Relaxed structures: Pb2ZrTiO6

In Pb2ZrTiO6, one O atom in 24 (next to 2 Ti) was replaced by N, F or Cl. All runs used one cell of 40 atoms, in which the atoms and the lattice relaxed.

N substituting for O (next to 2 Ti) in Pb2ZrTiO6 (Pmm2), 1 in 24, spin-polarized, relaxed in PBEsol:
{"group": "Fmm2", "cell": {"a": 15.828, "b": 16.078, "c": 8.561}, "sites": [["N", "4a", 0, 0, 0.3471], ["O", "4a", 0, 0, 0.8333], ["O", "8b", 0.25, 0.25, 0.3311], ["O", "8c", 0, 0.1263, 0.0817], ["O", "8c", 0, 0.1302, 0.5933], ["O", "8c", 0, 0.2492, 0.8368], ["O", "8d", 0.2485, 0, 0.329], ["O", "16e", 0.1184, 0.1243, 0.3369], ["O", "16e", 0.1197, 0.1244, 0.8308], ["O", "16e", 0.248, 0.1249, 0.1036], ["Pb", "8d", 0.1178, 0, 0.1538], ["Pb", "8d", 0.12, 0, 0.6521], ["Pb", "16e", 0.1201, 0.2494, 0.1536], ["Ti", "8c", 0, 0.1254, 0.8762], ["Ti", "8c", 0, 0.1272, 0.3872], ["Zr", "16e", 0.2497, 0.1247, 0.8739]]}

F substituting for O (next to 2 Ti) in Pb2ZrTiO6 (Pmm2), 1 in 24, spin-polarized, relaxed in PBEsol:
{"group": "Fmm2", "cell": {"a": 15.898, "b": 16.182, "c": 8.473}, "sites": [["F", "4a", 0, 0, 0.3448], ["O", "4a", 0, 0, 0.8423], ["O", "8b", 0.25, 0.25, 0.3304], ["O", "8c", 0, 0.1236, 0.0943], ["O", "8c", 0, 0.1277, 0.5849], ["O", "8c", 0, 0.2482, 0.8425], ["O", "8d", 0.2493, 0, 0.83], ["O", "16e", 0.1186, 0.1228, 0.333], ["O", "16e", 0.1198, 0.1247, 0.8341], ["O", "16e", 0.2498, 0.1236, 0.6039], ["Pb", "8d", 0.1196, 0, 0.6545], ["Pb", "8d", 0.1276, 0, 0.1474], ["Pb", "16e", 0.1213, 0.2459, 0.6529], ["Ti", "8c", 0, 0.122, 0.8859], ["Ti", "8c", 0, 0.1355, 0.3759], ["Zr", "16e", 0.2493, 0.125, 0.3709]]}

Cl substituting for O (next to 2 Ti) in Pb2ZrTiO6 (Pmm2), 1 in 24, spin-polarized, relaxed in PBEsol:
{"group": "C2", "cell": {"a": 15.987, "b": 8.407, "c": 11.451, "beta": 133.5}, "sites": [["Cl", "2a", 0, 0.1231, 0], ["O", "2a", 0, 0.6004, 0], ["O", "2b", 0, 0.1019, 0.5], ["O", "2b", 0, 0.5924, 0.5], ["O", "4c", 0.0006, 0.5915, 0.2441], ["O", "4c", 0.0226, 0.1072, 0.2775], ["O", "4c", 0.1287, 0.8538, 0.2525], ["O", "4c", 0.1307, 0.8668, 0.7481], ["O", "4c", 0.134, 0.3623, 0.7594], ["O", "4c", 0.1448, 0.3501, 0.2771], ["O", "4c", 0.2372, 0.6034, 0.4815], ["O", "4c", 0.2421, 0.6034, 0.2417], ["O", "4c", 0.2471, 0.0983, 0.0019], ["O", "4c", 0.2476, 0.5879, 0.7356], ["Pb", "4c", 0.1198, 0.4104, 0.4869], ["Pb", "4c", 0.1281, 0.4225, 0.0087], ["Pb", "4c", 0.1384, 0.9174, 0.5212], ["Pb", "4c", 0.1574, 0.8848, 0.0538], ["Ti", "4c", 0.1195, 0.6442, 0.2422], ["Ti", "4c", 0.1492, 0.1398, 0.296], ["Zr", "4c", 0.1167, 0.1226, 0.7498], ["Zr", "4c", 0.1239, 0.6313, 0.7484]]}
